Relaxed structures: MgCoNi2C

Shear strain was applied to MgCoNi2C between [100] and [001]. The strain is the decrease of the right angle between them, in hundredths of a radian. Only the atoms relaxed in the strained cells.

MgCoNi2C (P4/mmm), +1.5% shear strain between [100] and [001], relaxed in PBEsol (Quantum ESPRESSO):
{"group": "P2/m", "cell": {"a": 3.676, "b": 3.792, "c": 3.793, "beta": 90.86}, "sites": [["C", "1h", 0.5, 0.5, 0.5], ["Co", "1f", 0, 0.5, 0.5], ["Mg", "1a", 0, 0, 0], ["Ni", "1e", 0.5, 0.5, 0], ["Ni", "1g", 0.5, 0, 0.5]]}

MgCoNi2C (P4/mmm), +3% shear strain between [100] and [001], relaxed in PBEsol (Quantum ESPRESSO):
{"group": "P2/m", "cell": {"a": 3.677, "b": 3.792, "c": 3.793, "beta": 91.72}, "sites": [["C", "1h", 0.5, 0.5, 0.5], ["Co", "1f", 0, 0.5, 0.5], ["Mg", "1a", 0, 0, 0], ["Ni", "1e", 0.5, 0.5, 0], ["Ni", "1g", 0.5, 0, 0.5]]}

MgCoNi2C (P4/mmm), +4.5% shear strain between [100] and [001], relaxed in PBEsol (Quantum ESPRESSO):
{"group": "P2/m", "cell": {"a": 3.677, "b": 3.792, "c": 3.793, "beta": 92.58}, "sites": [["C", "1h", 0.5, 0.5, 0.5], ["Co", "1f", 0, 0.5, 0.5], ["Mg", "1a", 0, 0, 0], ["Ni", "1e", 0.5, 0.5, 0], ["Ni", "1g", 0.5, 0, 0.5]]}
